LaTiNbO6 (P-31c)

The starting structure is a calculated one from the Alexandria database (agm005075052).

How was it computed?
Our DFT code relaxed the cell in HSE06, with our DFT code's soft PAW datasets, plane waves to 420 eV, Gaussian smearing of 0.02 eV. A copy was also relaxed with r2SCAN (our DFT code), the machine-learned potential SevenNet-l3i5 and TM (VASP).

Computing times, on virtual CPUs of a shared AMD EPYC server
Method | k-points | One run
HSE06 (our DFT code) | 5×5×2 | 59 s on 2 CPUs
r2SCAN (our DFT code) | 5×5×2 | 27 s on 1 CPU
TM (VASP) | 5×5×2 | not given
MS2 (GPAW) | 5×5×2 | not given
DD-PBE0 (VASP) | 3×3×1 | not given
SevenNet-l3i5 | n/a | under 1 s on 1 CPU
One run is the wall time to compute the 18-atom cell from scratch, at fixed geometry with those k-points, plus any analysis of its bands, orbitals and charges, which differs between methods. One run of DD-PBE0 (VASP) leaves out the run for its permittivity.

TM is Tao and Mo's meta-GGA, which comes from an expansion of the density matrix. TM typically makes a semiconductor's gap 1.0 eV too narrow.

Where are the atoms?
data_LaTiNbO6
_symmetry_space_group_name_H-M 'P-31c'
_symmetry_Int_Tables_number 163
_cell_length_a 5.197
_cell_length_b 5.197
_cell_length_c 10.326
_cell_angle_alpha 90
_cell_angle_beta 90
_cell_angle_gamma 120
loop_
_atom_site_label
_atom_site_fract_x
_atom_site_fract_y
_atom_site_fract_z
O1 0.0032 0.3756 0.1451
Ti1 0.3333 0.6667 0.25
Nb1 0.6667 0.3333 0.25
La1 0 0 0

La has 6 O at 2.45 Å; Ti has 6 O at 1.95 Å; Nb has 6 O at 1.97 Å.

What does the calculation predict?
Property | HSE06 | r2SCAN | SevenNet-l3i5 | TM
Band gap (eV) | 5.11 | 3.88 | n/a | 3.53
Formation energy (eV/atom) | −3.246 | −3.375 | −3.065 | −3.179
Volume per atom (Å³) | 13.42 | 13.51 | 13.85 | 13.50
Bulk modulus (GPa) | 152 | 148 | 132 | n/a
Harmonic-mean hole mass (m_e) | 0.86 | n/a | n/a | n/a
Shear modulus (GPa) | 59 | 56 | 53 | n/a

In HSE06 the gap is indirect.

What has been measured?
A sample of this composition has been made, with a cell that fits Pnma (Li et al., 2018).

What is known of its stability?
At 0 K, PBEsol in our DFT code finds it unstable, with imaginary vibration at the zone centre (down to 73i cm⁻¹).